Relaxed structures: B3AlN2P2

In B3AlN2P2, every P atom was replaced by As or Sb. Each began in the structure of B3AlN2P2, and the atoms and the lattice relaxed within its symmetry.

B3AlN2P2 (P3m1), unstable to distortion according to a learned potential, relaxed in r2SCAN (VASP):
{"group": "P3m1", "cell": {"a": 3.033, "c": 10.194}, "sites": [["Al", "1b", "1/3", "2/3", 0.9747], ["B", "1b", "1/3", "2/3", 0.4899], ["B", "1c", "2/3", "1/3", 0.2828], ["B", "1c", "2/3", "1/3", 0.7573], ["N", "1c", "2/3", "1/3", 0.4406], ["N", "1c", "2/3", "1/3", 0.9136], ["P", "1b", "1/3", "2/3", 0.2085], ["P", "1b", "1/3", "2/3", 0.6826]]}

B3AlN2P2 (P3m1), unstable to distortion according to a learned potential, relaxed in PBE (SIESTA):
{"group": "P3m1", "cell": {"a": 3.057, "c": 10.264}, "sites": [["Al", "1b", "1/3", "2/3", 0.9753], ["B", "1b", "1/3", "2/3", 0.4893], ["B", "1c", "2/3", "1/3", 0.2835], ["B", "1c", "2/3", "1/3", 0.7575], ["N", "1c", "2/3", "1/3", 0.4405], ["N", "1c", "2/3", "1/3", 0.913], ["P", "1b", "1/3", "2/3", 0.2085], ["P", "1b", "1/3", "2/3", 0.6823]]}

B3AlN2As2 (P3m1), unstable to distortion according to a learned potential, relaxed in r2SCAN (VASP):
{"group": "P3m1", "cell": {"a": 3.135, "c": 10.461}, "sites": [["Al", "1b", "1/3", "2/3", 0.9708], ["As", "1b", "1/3", "2/3", 0.2061], ["As", "1b", "1/3", "2/3", 0.683], ["B", "1b", "1/3", "2/3", 0.4864], ["B", "1c", "2/3", "1/3", 0.2864], ["B", "1c", "2/3", "1/3", 0.7634], ["N", "1c", "2/3", "1/3", 0.4387], ["N", "1c", "2/3", "1/3", 0.9151]]}

B3AlN2As2 (P3m1), unstable to distortion according to a learned potential, relaxed in PBE (SIESTA):
{"group": "P3m1", "cell": {"a": 3.168, "c": 10.544}, "sites": [["Al", "1b", "1/3", "2/3", 0.9712], ["As", "1b", "1/3", "2/3", 0.2065], ["As", "1b", "1/3", "2/3", 0.6828], ["B", "1b", "1/3", "2/3", 0.4856], ["B", "1c", "2/3", "1/3", 0.2873], ["B", "1c", "2/3", "1/3", 0.7636], ["N", "1c", "2/3", "1/3", 0.4386], ["N", "1c", "2/3", "1/3", 0.9145]]}

B3AlN2Sb2 (P3m1), unstable to distortion according to a learned potential, relaxed in r2SCAN (VASP):
{"group": "P3m1", "cell": {"a": 3.332, "c": 11.167}, "sites": [["Al", "1b", "1/3", "2/3", 0.9607], ["B", "1b", "1/3", "2/3", 0.4781], ["B", "1c", "2/3", "1/3", 0.2983], ["B", "1c", "2/3", "1/3", 0.7751], ["N", "1c", "2/3", "1/3", 0.4365], ["N", "1c", "2/3", "1/3", 0.9171], ["Sb", "1b", "1/3", "2/3", 0.2027], ["Sb", "1b", "1/3", "2/3", 0.6816]]}

B3AlN2Sb2 (P3m1), unstable to distortion according to a learned potential, relaxed in PBEsol (VASP):
{"group": "P3m1", "cell": {"a": 3.31, "c": 11.17}, "sites": [["Al", "1b", "1/3", "2/3", 0.9607], ["B", "1b", "1/3", "2/3", 0.4764], ["B", "1c", "2/3", "1/3", 0.3006], ["B", "1c", "2/3", "1/3", 0.776], ["N", "1c", "2/3", "1/3", 0.4376], ["N", "1c", "2/3", "1/3", 0.9163], ["Sb", "1b", "1/3", "2/3", 0.2025], ["Sb", "1b", "1/3", "2/3", 0.6799]]}

B3AlN2Sb2 (P3m1), unstable to distortion according to a learned potential, relaxed in PBE (SIESTA):
{"group": "P3m1", "cell": {"a": 3.365, "c": 11.226}, "sites": [["Al", "1b", "1/3", "2/3", 0.9622], ["B", "1b", "1/3", "2/3", 0.4775], ["B", "1c", "2/3", "1/3", 0.2982], ["B", "1c", "2/3", "1/3", 0.7745], ["N", "1c", "2/3", "1/3", 0.4367], ["N", "1c", "2/3", "1/3", 0.9161], ["Sb", "1b", "1/3", "2/3", 0.2035], ["Sb", "1b", "1/3", "2/3", 0.6813]]}

B3AlN2As2 (P3m1), held on the lattice of B3AlN2P2, relaxed in r2SCAN (VASP):
{"group": "P3m1", "cell": {"a": 3.034, "c": 10.194}, "sites": [["Al", "1b", "1/3", "2/3", 0.9718], ["As", "1b", "1/3", "2/3", 0.2042], ["As", "1b", "1/3", "2/3", 0.6818], ["B", "1b", "1/3", "2/3", 0.4853], ["B", "1c", "2/3", "1/3", 0.2865], ["B", "1c", "2/3", "1/3", 0.7641], ["N", "1c", "2/3", "1/3", 0.4399], ["N", "1c", "2/3", "1/3", 0.9164]]}

B3AlN2As2 (P3m1), held on the lattice of B3AlN2P2, relaxed in PBEsol (VASP):
{"group": "P3m1", "cell": {"a": 3.025, "c": 10.191}, "sites": [["Al", "1b", "1/3", "2/3", 0.972], ["As", "1b", "1/3", "2/3", 0.2043], ["As", "1b", "1/3", "2/3", 0.6809], ["B", "1b", "1/3", "2/3", 0.4844], ["B", "1c", "2/3", "1/3", 0.2882], ["B", "1c", "2/3", "1/3", 0.7643], ["N", "1c", "2/3", "1/3", 0.4404], ["N", "1c", "2/3", "1/3", 0.9155]]}

B3AlN2As2 (P3m1), held on the lattice of B3AlN2P2, relaxed in PBE (SIESTA):
{"group": "P3m1", "cell": {"a": 3.057, "c": 10.263}, "sites": [["Al", "1b", "1/3", "2/3", 0.9723], ["As", "1b", "1/3", "2/3", 0.2045], ["As", "1b", "1/3", "2/3", 0.6814], ["B", "1b", "1/3", "2/3", 0.4844], ["B", "1c", "2/3", "1/3", 0.2873], ["B", "1c", "2/3", "1/3", 0.7642], ["N", "1c", "2/3", "1/3", 0.44], ["N", "1c", "2/3", "1/3", 0.9158]]}
